Crystal record: Ca3Fe2O4Cl2 (I4/mmm)

Ca3Fe2O4Cl2 was built from Sr3Fe2O4Cl2 (I4/mmm) by replacing Sr by Ca.

How was it computed?
We optimised the atoms and lattice with plane-wave r2SCAN in our DFT code, keeping the symmetry. We then ran the hybrid HSE06 (our DFT code) on the result.

Computing times, on virtual CPUs of a shared AMD EPYC server
Method | k-points | One run
r2SCAN (our DFT code) | 8×8×8 | 1.9 min on 1 CPU
r2SCAN (VASP) | 8×8×8 | not given
r2SCAN+rVV10 (our DFT code) | 8×8×8 | 76 s on 1 CPU
HSE06 (our DFT code) | 8×8×8 | 70 s on 16 CPUs
HSE06 (VASP) | 5×5×5 | not given
PBEsol+DMFT (w2dynamics) | 10×10×10 | not given
One run is the wall time to compute the 11-atom cell from scratch, at fixed geometry with those k-points, plus any analysis of its bands, orbitals and charges, which differs between methods. DMFT's k-points and times are for primitive cells, which can have fewer atoms, and one run covers its bands and all the iterations of its loop.

A machine-learned potential finds that this structure, once disturbed, distorts and gains at least 8 meV per atom. r2SCAN tends to overstate a metal's moments. HSE06 tends to make a metal's bands too wide and its moments too large, so a GGA is often nearer to measurement. The density of states is a broadened average over interpolated bands, and can be 20% or more from the value at the Fermi level itself. Bulk Ca3Fe2O4Cl2 was computed with parallel spins. At its relaxed geometry under PBEsol, the lower of two antiparallel starts ends within 15 meV per magnetic atom, so the true order is left open. That test may not hold for r2SCAN, which finds much larger moments.

Where are the atoms?
The crystal is tetragonal (I4/mmm). Its primitive cell in extended XYZ format, in Å:
11
Lattice="0 -3.8996 0 -3.8996 0 0 1.9498 -1.9498 -10.4655" pbc="T T T"
O -1.95 -3.9 -8.902
O 0 -1.95 -1.564
O 0 -1.95 -8.902
O -1.95 -3.9 -1.564
Cl -1.95 -1.95 -4.219
Cl 0 -3.9 -6.246
Fe -1.95 -1.95 -1.295
Fe 0 -3.9 -9.171
Ca 0 0 0
Ca -1.95 -1.95 -7.361
Ca 0 -3.9 -3.104

What is known of its stability?
At 0 K, PBEsol in our DFT code finds no imaginary vibration at the zone centre, though the machine-learned potential PET-OMat-S finds it unstable, with imaginary vibration in a supercell of 44 atoms (down to 131i cm⁻¹).

What does the calculation predict?
Property | r2SCAN | HSE06
Formation energy (eV/atom) | −2.386 | n/a
Spin moment per atom (μB) | 0.68 | 0.73
Volume per atom (Å³) | 14.47 | n/a
Density of states within 0.4 eV of E_F (states/eV per atom) | 0.18 | 0.07

It has no band gap in r2SCAN, and the states at the Fermi level are mainly Fe d. It has none in HSE06 either. PBEsol in our DFT code disagrees on the density of states within 0.4 eV of E_F, giving 0.35 states/eV per atom. BEEF-vdW in the program VASP disagrees on the density of states within 0.4 eV of E_F, giving 0.33 states/eV per atom. Dynamical mean-field theory (PBEsol+DMFT in w2dynamics; U = 7.2 eV and J = 0.82 eV on Fe d; a static U of 4 eV on Cl p and 8 eV on O p) describes the paramagnet at 600 K. Such results depend on U and J, and a gap is typically 0.6 eV off. The paramagnet is an insulator, whose states are 74% Fe d just below the gap and 86% just above. It has a gap of about 1.4 eV and unscreened d moments of up to 3.8 μB.